Relaxed structures from a DFT study of C on Ti's site in TiO2 (P42/mnm)

They can include metastable forms and reference structures, such as a clean host or a free molecule. Learned potentials proposed many of the starting structures, and made any amorphous part.

A periodic cell (CO52Ti25), relaxed in r2SCAN:
78
Lattice="9.1927 0 -2.9531 0 4.5963 -8.8593 4.5963 9.1927 0" pbc="T T T"
Ti 6.92 6.895 -10.36
Ti 11.525 11.532 -10.373
O 10.081 8.216 -10.349
O 8.312 10.051 -10.336
O 10.101 12.91 -10.338
O 8.195 5.568 -10.186
Ti 9.107 4.687 -8.956
C 1.111 4.507 -8.866
Ti 4.665 4.622 -8.864
O 1.36 5.768 -8.865
O 10.605 5.967 -8.85
O 3.139 7.738 -8.859
Ti 9.295 9.091 -8.866
Ti 4.59 9.223 -8.856
O 6.002 10.56 -8.862
O 7.88 12.318 -8.864
O 12.441 12.359 -8.879
O 5.944 6.03 -8.833
O 7.766 7.836 -8.837
O 10.576 10.567 -8.844
O 1.014 3.878 -7.732
O 5.509 3.713 -7.387
O 3.678 5.477 -7.384
O 8.282 5.503 -7.427
Ti 6.869 6.952 -7.391
O 5.473 8.295 -7.362
O 10.109 8.267 -7.37
O 8.295 10.049 -7.388
O 3.67 10.057 -7.38
Ti 7.034 11.39 -7.415
Ti 11.441 11.487 -7.407
Ti 11.446 6.802 -7.295
Ti 2.398 6.919 -7.284
O 12.883 10.088 -7.344
O 5.939 10.647 -5.962
O 3.179 3.19 -5.934
O 7.749 3.238 -5.936
Ti 4.604 4.603 -5.882
Ti 9.102 4.592 -5.938
O 5.983 5.999 -5.898
O 10.561 5.976 -5.903
O 3.201 7.791 -5.889
O 7.792 7.781 -5.902
Ti 4.589 9.212 -5.877
O 10.538 10.611 -5.94
Ti 9.216 9.2 -5.85
O 12.794 10.161 -4.588
Ti 2.18 2.355 -4.48
Ti 6.915 2.28 -4.418
O 10.069 3.642 -4.447
O 0.889 3.694 -4.422
O 5.471 3.716 -4.427
O 3.686 5.485 -4.427
O 8.282 5.477 -4.422
Ti 11.539 6.934 -4.36
Ti 6.844 6.963 -4.438
O 5.508 8.311 -4.449
O 10.086 8.296 -4.418
O 8.274 10.077 -4.442
O 1.405 1.382 -2.962
O 5.962 1.414 -2.956
O 3.191 3.188 -2.972
O 7.769 3.195 -2.958
Ti 9.242 4.588 -3.019
Ti 9.158 9.23 -2.951
Ti 4.649 4.613 -2.936
O 10.56 5.949 -2.945
O 5.954 6.046 -2.91
O 12.329 7.727 -2.944
O 3.251 7.753 -2.928
O 7.779 7.79 -2.928
Ti 4.515 9.27 -2.865
Ti 2.355 2.35 -1.571
O 3.675 0.889 -1.464
O 5.461 3.703 -1.468
O 3.666 5.462 -1.464
Ti 7.034 6.778 -1.466
O 5.61 8.473 -1.138
